BaPtTe (P63/mmc)

The starting structure is a calculated one from the Alexandria database (agm003149585).

Method
The geometry is from r2SCAN (VASP, 520 eV cutoff) under symmetry constraints. Values from PBEsol (Quantum ESPRESSO) and the machine-learned potential PET-OMAD-S follow a separate relaxation.

Computing times, on virtual CPUs of a shared Intel Xeon server
Method | k-points | One run
r2SCAN (VASP) | 10×10×4 | not given
r2SCAN (GPAW) | 10×10×4 | 2.4 min on 4 CPUs
PBEsol (Quantum ESPRESSO) | 10×10×4 | not given
mTASK (VASP) | 10×10×4 | not given
rSCAN (GPAW) | 10×10×4 | 9.4 min on 4 CPUs
HSEsol (VASP) | 6×6×3 | not given
HSE06 (VASP) | 10×10×4 | not given
PET-OMAD-S | n/a | under 1 s on 1 CPU
One run is the wall time to compute the 6-atom cell from scratch, at fixed geometry with those k-points, plus any analysis of its bands, orbitals and charges, which differs between methods. HSE06 (VASP) takes its exact exchange from every second k-point along each axis.

Properties
Property | r2SCAN | PBEsol | PET-OMAD-S
Formation energy (eV/atom) | −1.305 | −1.097 | −1.066
Volume per atom (Å³) | 29.19 | 28.28 | 28.20
Bulk modulus (GPa) | n/a | 65 | 63
Shear modulus (GPa) | n/a | 28 | 27
Debye temperature from elasticity (K) | n/a | 192 | 191
Highest TO phonon at Γ (cm⁻¹) | n/a | 143 | 153

It has no band gap in r2SCAN. It has none in HSE06 either.

Stability
At 0 K, PBEsol finds no imaginary vibration at the zone centre.

Structure
The crystal is hexagonal, P63/mmc (No. 194), with a = 4.664 Å, c = 9.295 Å. Its sites are Te 2d (2/3, 1/3, 1/4); Ba 2a (0, 0, 0); Pt 2c (1/3, 2/3, 1/4).